Relaxed structures: NiCuAl2

In NiCuAl2, every Ni atom was replaced by Ti or Ag. Each began in the structure of NiCuAl2, and the atoms and the lattice relaxed within its symmetry.

NiCuAl2 (Imm2), relaxed in PBE (VASP):
{"group": "Imm2", "cell": {"a": 2.774, "b": 7.869, "c": 4.811}, "sites": [["Al", "4d", 0, 0.257, 0.3322], ["Cu", "2b", 0, 0.5, 0.6749], ["Ni", "2a", 0, 0, 0.6607]]}

TiCuAl2 (Imm2), spin-polarized, relaxed in PBE (VASP):
{"group": "Imm2", "cell": {"a": 2.742, "b": 8.873, "c": 4.975}, "sites": [["Al", "4d", 0, 0.2385, 0.3253], ["Cu", "2b", 0, 0.5, 0.6696], ["Ti", "2a", 0, 0, 0.6798]]}

AgCuAl2 (Imm2), held on the lattice of NiCuAl2, relaxed in PBE (VASP):
{"group": "Imm2", "cell": {"a": 2.774, "b": 7.869, "c": 4.811}, "sites": [["Ag", "2a", 0, 0, 0.3232], ["Al", "4d", 0, 0.2416, 0.6701], ["Cu", "2b", 0, 0.5, 0.3367]]}
